Relaxed structures: TiPt2Se6

One point defect at a time was put into TiPt2Se6: Ti vacancy; Se vacancy (site 1 of 3). The perfect cell has 36 atoms. Its lattice was held, and the atoms relaxed.

A neutral Se vacancy (site 1 of 3) in TiPt2Se6 (P-3m1), 36-atom cell, relaxed in PBE+D3(BJ) (VASP):
{"group": "P3m1", "cell": {"a": 7.377, "c": 15.657}, "sites": [["Pt", "1c", "2/3", "1/3", 0.1593], ["Pt", "1c", "2/3", "1/3", 0.8434], ["Pt", "3d", 0.1655, 0.3309, 0.161], ["Pt", "3d", 0.1667, 0.3333, 0.8418], ["Se", "1a", 0, 0, 0.4055], ["Se", "1a", 0, 0, 0.7571], ["Se", "1b", "1/3", "2/3", 0.243], ["Se", "1b", "1/3", "2/3", 0.5935], ["Se", "1b", "1/3", "2/3", 0.9254], ["Se", "3d", 0.0013, 0.5006, 0.0756], ["Se", "3d", 0.0038, 0.5019, 0.4035], ["Se", "3d", 0.3297, 0.1649, 0.2422], ["Se", "3d", 0.3309, 0.1655, 0.9274], ["Se", "3d", 0.3359, 0.168, 0.5917], ["Se", "3d", 0.501, 0.0019, 0.7577], ["Ti", "1c", "2/3", "1/3", 0.4977], ["Ti", "3d", 0.1666, 0.3333, 0.4992]]}
